Relaxed structures: SnSi3Ge4

In SnSi3Ge4, one Ge atom in 16 (next to 2 Si and 2 Sn) was replaced by C or As. All runs used one cell of 32 atoms, in which the atoms and the lattice relaxed.

C substituting for Ge (next to 2 Si and 2 Sn) in SnSi3Ge4 (Pmm2), 1 in 16, relaxed in PBEsol (GPAW):
{"group": "Fmm2", "cell": {"a": 15.82, "b": 15.886, "c": 11.259}, "sites": [["C", "4a", 0, 0, 0.8546], ["Ge", "4a", 0, 0, 0.3586], ["Ge", "8b", 0.25, 0.25, 0.3819], ["Ge", "8c", 0, 0.2456, 0.8551], ["Ge", "8d", 0.242, 0, 0.8794], ["Ge", "16e", 0.1298, 0.1214, 0.6375], ["Ge", "16e", 0.1309, 0.1225, 0.1261], ["Si", "8d", 0.1071, 0, 0.7677], ["Si", "8d", 0.133, 0, 0.2502], ["Si", "16e", 0.1292, 0.2493, 0.247], ["Si", "16e", 0.2479, 0.1227, 0.5035], ["Sn", "8c", 0, 0.1101, 0.9816], ["Sn", "8c", 0, 0.1287, 0.4995]]}

As substituting for Ge (next to 2 Si and 2 Sn) in SnSi3Ge4 (Pmm2), 1 in 16, relaxed in PBEsol (GPAW):
{"group": "Fmm2", "cell": {"a": 15.998, "b": 16.2, "c": 11.367}, "sites": [["As", "4a", 0, 0, 0.6449], ["Ge", "4a", 0, 0, 0.1446], ["Ge", "8b", 0.25, 0.25, 0.1203], ["Ge", "8c", 0, 0.2493, 0.119], ["Ge", "8d", 0.25, 0, 0.6453], ["Ge", "16e", 0.1242, 0.1346, 0.3694], ["Ge", "16e", 0.1253, 0.1329, 0.8693], ["Si", "8c", 0, 0.1299, 0.2487], ["Si", "8c", 0, 0.1322, 0.7498], ["Si", "16e", 0.1251, 0.2494, 0.9991], ["Si", "16e", 0.2498, 0.13, 0.2498], ["Sn", "8d", 0.125, 0, 0.9998], ["Sn", "8d", 0.1272, 0, 0.4972]]}
